Relaxed structures: Li2BiNbO6

A uniaxial stress strained Li2BiNbO6 along [0001]. Positive strain is tensile. The atoms and the rest of the lattice relaxed, so that the only stress is the imposed one.

Li2BiNbO6 (R3), +0.5% uniaxial strain along [0001], relaxed in PBEsol (VASP):
{"group": "R3", "cell": {"a": 5.214, "c": 14.078}, "sites": [["Bi", "3a", 0, 0, 0.0012], ["Li", "3a", 0, 0, 0.2194], ["Li", "3a", 0, 0, 0.7125], ["Nb", "3a", 0, 0, 0.5013], ["O", "9b", 0.0026, 0.6372, 0.7669], ["O", "9b", 0.0088, 0.302, 0.5962]]}

Li2BiNbO6 (R3), +1% uniaxial strain along [0001], relaxed in PBEsol (VASP):
{"group": "R3", "cell": {"a": 5.206, "c": 14.148}, "sites": [["Bi", "3a", 0, 0, 0.0014], ["Li", "3a", 0, 0, 0.2189], ["Li", "3a", 0, 0, 0.7124], ["Nb", "3a", 0, 0, 0.5016], ["O", "9b", 0.0025, 0.637, 0.767], ["O", "9b", 0.0089, 0.3022, 0.5962]]}

Li2BiNbO6 (R3), +1.5% uniaxial strain along [0001], relaxed in PBEsol (VASP):
{"group": "R3", "cell": {"a": 5.199, "c": 14.218}, "sites": [["Bi", "3a", 0, 0, 0.9985], ["Li", "3a", 0, 0, 0.2877], ["Li", "3a", 0, 0, 0.7815], ["Nb", "3a", 0, 0, 0.4983], ["O", "9b", 0.0323, 0.6965, 0.5663], ["O", "9b", 0.0399, 0.3643, 0.0705]]}

Li2BiNbO6 (R3), +1.5% uniaxial strain along [0001], other dimensions held, relaxed in PBEsol (VASP):
{"group": "R3", "cell": {"a": 5.221, "c": 14.218}, "sites": [["Bi", "3a", 0, 0, 0.0015], ["Li", "3a", 0, 0, 0.2194], ["Li", "3a", 0, 0, 0.7125], ["Nb", "3a", 0, 0, 0.5017], ["O", "9b", 0.0019, 0.635, 0.7669], ["O", "9b", 0.0107, 0.3028, 0.596]]}
